Computed properties of Hf2GaN (R3m)

The starting structure is a calculated one from the Alexandria database (agm005117560).

Structure relaxed by r2SCAN in our DFT code. Also run on that structure: the hybrid HSE06 (our DFT code). Relaxed separately: PBEsol (our DFT code) and the machine-learned potential PET-MAD-S 1.6.

Computing times, on virtual CPUs of a shared AMD EPYC server
Method | k-points | One run
r2SCAN (our DFT code) | 14×14×14 | 2 min on 2 CPUs
r2SCAN (VASP) | 14×14×14 | not given
PBEsol (our DFT code) | 14×14×14 | 98 s on 1 CPU
r2SCAN+D3(BJ)-ATM (our DFT code) | 14×14×14 | 1.9 min on 1 CPU
HSE06 (our DFT code) | 13×13×13 | 75 s on 16 CPUs
PET-MAD-S 1.6 | n/a | under 1 s on 1 CPU
One run is the wall time to compute the 4-atom cell from scratch, at fixed geometry with those k-points, plus any analysis of its bands, orbitals and charges, which differs between methods.

The Fermi velocity is from interpolated bands, which at times puts it 10 to 20% too low. HSE06 tends to make a metal's bands too wide and its moments too large, so a GGA is often nearer to measurement. The density of states is a broadened average over interpolated bands, and can be 20% or more from the value at the Fermi level itself.

The crystal is trigonal (R3m). Its primitive cell in extended XYZ format, in Å:
4
Lattice="1.5962 2.7646 0 -1.5962 2.7646 0 0 -1.8431 6.9943" pbc="T T T"
N 0 1.843 1.234
Ga 0 1.843 4.778
Hf 0 3.686 6.988
Hf 0 3.686 2.539

At 0 K, PBEsol finds no imaginary vibration at the zone centre.

Property | r2SCAN | HSE06 | PBEsol | PET-MAD-S 1.6
Formation energy (eV/atom) | −1.195 | n/a | −1.202 | −1.195
Volume per atom (Å³) | 15.43 | n/a | 15.16 | 15.50
Bulk modulus (GPa) | n/a | n/a | 168 | 150
Density of states at E_F (states/eV per atom) | 0.33 | 0.27 | 0.35 | n/a
Shear modulus (GPa) | n/a | n/a | 110 | 105
Debye temperature from elasticity (K) | n/a | n/a | 402 | 393
Highest phonon at Γ (cm⁻¹) | n/a | n/a | 545 | 525
Mean Fermi velocity (10⁵ m/s) | 5.6 | 6.7 | 5.1 | n/a

It has no band gap in r2SCAN, and the states at the Fermi level are mainly Hf d. It has none in HSE06 either.